Relaxed structures: Cs2ZrBr5I

In Cs2ZrBr5I, every Cs atom was replaced by K, Rb or Tl. Each began in the structure of Cs2ZrBr5I, and the atoms and the lattice relaxed within its symmetry.

Cs2ZrBr5I (I4mm), relaxed in HSE06:
{"group": "I4mm", "cell": {"a": 8.007, "c": 11.312}, "sites": [["Br", "2a", 0, 0, 0.9843], ["Br", "8c", 0.2318, 0.2318, 0.7488], ["Cs", "4b", 0, 0.5, 0.4999], ["I", "2a", 0, 0, 0.4969], ["Zr", "2a", 0, 0, 0.7527]]}

K2ZrBr5I (I4mm), unstable to distortion according to a learned potential, relaxed in PBEsol:
{"group": "I4mm", "cell": {"a": 7.432, "c": 11.214}, "sites": [["Br", "2a", 0, 0, 0.979], ["Br", "8c", 0.2476, 0.2476, 0.738], ["I", "2a", 0, 0, 0.4879], ["K", "4b", 0, 0.5, 0.0321], ["Zr", "2a", 0, 0, 0.7458]]}

K2ZrBr5I (I4mm), unstable to distortion according to a learned potential, relaxed in r2SCAN:
{"group": "I4mm", "cell": {"a": 7.535, "c": 11.412}, "sites": [["Br", "2a", 0, 0, 0.9765], ["Br", "8c", 0.2458, 0.2458, 0.7378], ["I", "2a", 0, 0, 0.4899], ["K", "4b", 0, 0.5, 0.0328], ["Zr", "2a", 0, 0, 0.7454]]}

Rb2ZrBr5I (I4mm), relaxed in PBEsol:
{"group": "I4mm", "cell": {"a": 7.572, "c": 10.954}, "sites": [["Br", "2a", 0, 0, 0.9918], ["Br", "8c", 0.2436, 0.2436, 0.7475], ["I", "2a", 0, 0, 0.4911], ["Rb", "4b", 0, 0.5, 0.0013], ["Zr", "2a", 0, 0, 0.7533]]}

Rb2ZrBr5I (I4mm), relaxed in r2SCAN:
{"group": "I4mm", "cell": {"a": 7.688, "c": 11.144}, "sites": [["Br", "2a", 0, 0, 0.9894], ["Br", "8c", 0.2416, 0.2416, 0.7478], ["I", "2a", 0, 0, 0.4934], ["Rb", "4b", 0, 0.5, 0.0007], ["Zr", "2a", 0, 0, 0.7531]]}

Tl2ZrBr5I (I4mm), relaxed in PBEsol:
{"group": "I4mm", "cell": {"a": 7.308, "c": 11.414}, "sites": [["Br", "2a", 0, 0, 0.9714], ["Br", "8c", 0.2485, 0.2485, 0.2323], ["I", "2a", 0, 0, 0.4894], ["Tl", "4b", 0, 0.5, 0.0474], ["Zr", "2a", 0, 0, 0.7439]]}

Tl2ZrBr5I (I4mm), relaxed in r2SCAN:
{"group": "I4mm", "cell": {"a": 7.469, "c": 11.5}, "sites": [["Br", "2a", 0, 0, 0.9721], ["Br", "8c", 0.248, 0.248, 0.7341], ["I", "2a", 0, 0, 0.4901], ["Tl", "4b", 0, 0.5, 0.043], ["Zr", "2a", 0, 0, 0.7442]]}

Tl2ZrBr5I (I4mm), held on the lattice of Cs2ZrBr5I, relaxed in HSE06:
{"group": "I4mm", "cell": {"a": 8.01, "c": 11.321}, "sites": [["Br", "2a", 0, 0, 0.965], ["Br", "8c", 0.2331, 0.2331, 0.7298], ["I", "2a", 0, 0, 0.4826], ["Tl", "4b", 0, 0.5, 0.0629], ["Zr", "2a", 0, 0, 0.7361]]}

Tl2ZrBr5I (I4mm), held on the lattice of Cs2ZrBr5I, relaxed in PBEsol:
{"group": "I4mm", "cell": {"a": 7.755, "c": 10.937}, "sites": [["Br", "2a", 0, 0, 0.9743], ["Br", "8c", 0.2398, 0.2398, 0.7303], ["I", "2a", 0, 0, 0.4772], ["Tl", "4b", 0, 0.5, 0.0589], ["Zr", "2a", 0, 0, 0.738]]}

Tl2ZrBr5I (I4mm), held on the lattice of Cs2ZrBr5I, relaxed in r2SCAN:
{"group": "I4mm", "cell": {"a": 7.906, "c": 11.15}, "sites": [["Br", "2a", 0, 0, 0.9727], ["Br", "8c", 0.2369, 0.2369, 0.7316], ["I", "2a", 0, 0, 0.4802], ["Tl", "4b", 0, 0.5, 0.0554], ["Zr", "2a", 0, 0, 0.7387]]}
